Cubic CaGeTe2 from first principles

This crystal was derived from CaGeTe2 (R-3m) by rearranging the Ca and Ge atoms into a pattern of space group Fd-3m.

Method
Structure relaxed by HSE06 in the program VASP. Also run on that structure: the hybrid M06-2X (VASP). Relaxed separately: r2SCAN (VASP) and the machine-learned potential PET-OMAD-S.

Computing times, on virtual CPUs of a shared AMD EPYC server
Method | k-points | One run
HSE06 (VASP) | 2×2×2 | 6.8 min on 16 CPUs
r2SCAN (VASP) | 4×4×4 | 2.5 min on 6 CPUs
HLE17 (VASP) | 4×4×4 | 39 min on 2 CPUs
M06-2X (VASP) | 2×2×2 | 8.9 min on 12 CPUs
PET-OMAD-S | n/a | under 1 s on 1 CPU
One run is the wall time to compute the 16-atom cell from scratch, at fixed geometry with those k-points, plus any analysis of its bands, orbitals and charges, which differs between methods. Semilocal runs correct the energies, forces and stresses of HSE06 (VASP) for a coarse k-mesh, and a single run's time leaves them out.

The M06-2X k-mesh misses a band edge, which was reached by a step of 0.19 eV along the r2SCAN bands. Spin-orbit coupling is left out of the properties listed below, though the crystal holds Te. M06-2X is a global hybrid meta-GGA of the Minnesota family, with many parameters that were fitted to molecules. M06-2X typically makes a semiconductor's gap 2.3 eV too wide. The HSE06 k-mesh is coarse, which can put its gap about 0.05 eV off.

Properties
Property | Method and value
Band gap (eV) | HSE06 gives 2.28, r2SCAN gives 2.02, M06-2X gives 4.43
Formation energy (eV/atom) | HSE06 gives −0.864, r2SCAN gives −0.887, PET-OMAD-S gives −0.800
Volume per atom (Å³) | HSE06 gives 29.78, r2SCAN gives 30.01, PET-OMAD-S gives 28.88
Bulk modulus (GPa) | PET-OMAD-S gives 42
Harmonic-mean electron mass (m_e) | r2SCAN gives 0.317
Harmonic-mean hole mass (m_e) | r2SCAN gives 0.64

Stability
At 0 K, PET-OMAD-S finds no imaginary vibration at the zone centre. In HSE06 another ordering, of space group P4/mmm, lies 16 meV/atom lower.

Structure
The crystal is cubic, Fd-3m (No. 227, origin choice 1), with a = 12.398 Å. Its sites are Ca 16c (0.1250, 0.1250, 0.1250); Ge 16d (0.1250, 0.1250, 0.6250); Te 32e (0.1191, 0.1191, 0.3809). Ca has 6 Te at 3.17 Å; Ge has 6 Te at 3.03 Å.